Relaxed structures: PdNiF2

Films of PdNiF2 with (11-20) faces were cut to different thicknesses. Each has the bulk's composition, and bare surfaces. Indices refer to the conventional cell of the ordered crystal (R-3m). The in-plane lattice was held at the bulk's, and all atoms relaxed.

The (11-20) surface of PdNiF2 (R-3m), 4.3 Å film, spin-polarized, relaxed in PBEsol:
12
Lattice="7.2541 0.0071 0 -1.1237 4.8051 0 0 0 15.8519" pbc="T T F"
F 5.961 0.699 6.537
F 0.169 4.114 6.537
Pd 3.627 0.004 6.672
Ni -0.562 2.403 6.723
Ni 0 0 7.926
F 1.152 1.737 7.926
Pd 3.065 2.406 7.926
F 4.979 3.075 7.926
Ni -0.562 2.403 9.129
Pd 3.627 0.004 9.18
F 5.961 0.699 9.315
F 0.169 4.114 9.315

The (11-20) surface of PdNiF2 (R-3m), 5.7 Å film, spin-polarized, relaxed in PBEsol:
16
Lattice="7.2541 0.0071 0 -1.1237 4.8051 0 0 0 17.2778" pbc="T T F"
F 5.983 0.669 6.392
Ni -0.562 2.403 6.42
F 0.147 4.143 6.392
Pd 3.627 0.004 6.795
Ni 0 0 7.806
F 0.774 1.854 7.948
Pd 3.065 2.406 7.876
F 5.356 2.958 7.948
F 5.918 0.556 9.33
F 0.212 4.256 9.33
Pd 3.627 0.004 9.402
Ni -0.562 2.403 9.472
Pd 3.065 2.406 10.483
Ni 0 0 10.857
F 0.709 1.741 10.886
F 5.421 3.072 10.886

The (11-20) surface of PdNiF2 (R-3m), 7.1 Å film, spin-polarized, relaxed in PBEsol:
20
Lattice="7.2541 0.0071 0 -1.1237 4.8051 0 0 0 18.7037" pbc="T T F"
F 5.926 0.691 6.455
F 0.204 4.122 6.455
Ni -0.562 2.403 6.567
Pd 3.627 0.004 6.804
Ni 0 0 7.778
F 1.018 1.837 7.865
F 5.113 2.975 7.865
Pd 3.065 2.406 7.982
Pd 3.627 0.004 9.352
F 6.11 0.591 9.352
Ni -0.562 2.403 9.352
F 0.021 4.221 9.352
Pd 3.065 2.406 10.722
F 1.018 1.837 10.839
F 5.113 2.975 10.839
Ni 0 0 10.925
Pd 3.627 0.004 11.9
Ni -0.562 2.403 12.137
F 5.926 0.691 12.249
F 0.204 4.122 12.249

The (11-20) surface of PdNiF2 (R-3m), 8.6 Å film, spin-polarized, relaxed in PBEsol:
24
Lattice="7.2541 0.0071 0 -1.1237 4.8051 0 0 0 20.1297" pbc="T T F"
F 5.983 0.69 6.352
Ni -0.562 2.403 6.44
F 0.148 4.122 6.352
Pd 3.627 0.004 6.921
Ni 0 0 7.708
F 0.989 1.88 7.872
F 5.141 2.933 7.872
Pd 3.065 2.406 8.016
F 6.083 0.557 9.267
Ni -0.562 2.403 9.259
F 0.047 4.256 9.267
Pd 3.627 0.004 9.48
Pd 3.065 2.406 10.65
Ni 0 0 10.87
F 0.609 1.853 10.862
F 5.522 2.959 10.862
Pd 3.627 0.004 12.114
F 5.703 0.53 12.258
F 0.427 4.282 12.258
Ni -0.562 2.403 12.422
Pd 3.065 2.406 13.208
Ni 0 0 13.69
F 0.71 1.72 13.778
F 5.421 3.093 13.778
